Relaxed structures: Ga6P5As

In Ga6P5As, one Ga atom in 12 (site 3 of 6) was replaced by Al or Pb. All runs used one cell of 24 atoms, in which the atoms and the lattice relaxed.

Ga6P5As (Pm), relaxed in PBE (VASP):
{"group": "Pm", "cell": {"a": 6.792, "b": 3.921, "c": 9.595, "beta": 90.0}, "sites": [["As", "1a", 0.333, 0, 0.0838], ["Ga", "1a", 0.3334, 0, 0.3407], ["Ga", "1a", 0.6678, 0, 0.6647], ["Ga", "1a", 0.9928, 0, 0.9979], ["Ga", "1b", 0.1657, 0.5, 0.6688], ["Ga", "1b", 0.5072, 0.5, 0.9952], ["Ga", "1b", 0.8332, 0.5, 0.3329], ["P", "1a", 0.6683, 0, 0.4164], ["P", "1a", 0.9985, 0, 0.7499], ["P", "1b", 0.165, 0.5, 0.42], ["P", "1b", 0.5015, 0.5, 0.7467], ["P", "1b", 0.8335, 0.5, 0.0831]]}

Al substituting for Ga (site 3 of 6) in Ga6P5As (Pm), 1 in 12, relaxed in PBE (VASP):
24
Lattice="-6.7927 3.9212 0.0003 6.7927 3.9212 -0.0003 0.0004 -3.9212 -9.5969" pbc="T T T"
Ga 3.349 -1.959 -9.55
Ga -6.746 0 -9.576
Ga 0.049 0 -9.577
Ga 3.349 1.959 -9.55
P 0.01 0 -7.197
P -3.406 1.961 -7.166
P 3.386 1.961 -7.167
P 0.011 3.921 -7.198
Ga -1.124 -1.961 -6.419
Ga 2.257 0 -6.379
Ga -1.124 1.961 -6.419
Ga 2.256 3.921 -6.379
P 2.253 0 -3.996
P -1.123 1.957 -4.028
P 5.67 1.964 -4.029
P 2.257 3.921 -3.994
Al -2.264 0 -3.273
Ga -2.264 3.921 -3.269
Ga 1.132 1.961 -3.194
Ga 1.132 5.881 -3.194
P 1.131 1.96 -0.797
As -2.262 3.921 -0.802
As 4.53 3.921 -0.813
P 1.131 5.882 -0.797

Pb substituting for Ga (site 3 of 6) in Ga6P5As (Pm), 1 in 12, relaxed in PBE (VASP):
24
Lattice="-6.8954 3.9741 0.0002 6.8954 3.9741 -0.0002 0.0003 -3.9741 -9.7138" pbc="T T T"
Ga -6.796 0 -9.696
Ga 0.05 0 -9.694
Ga -3.522 1.946 -9.615
Ga 3.373 2.028 -9.615
P 0.017 0 -7.29
P 0.032 3.974 -7.335
P -3.468 1.974 -7.218
P 3.427 2 -7.218
Ga -1.128 -2.007 -6.565
Ga -1.128 2.007 -6.565
Ga 2.287 0 -6.463
Ga 2.265 3.974 -6.471
P 5.855 1.825 -4.172
P -1.04 2.149 -4.172
P 2.091 3.974 -4.11
P 2.288 0 -4.049
Pb -2.303 0 -3.284
Ga -2.31 3.974 -3.308
Ga -5.742 1.999 -3.226
Ga 1.153 1.975 -3.227
P 1.151 1.994 -0.811
As -2.293 3.974 -0.811
P 1.151 5.955 -0.811
As 4.596 3.974 -0.553
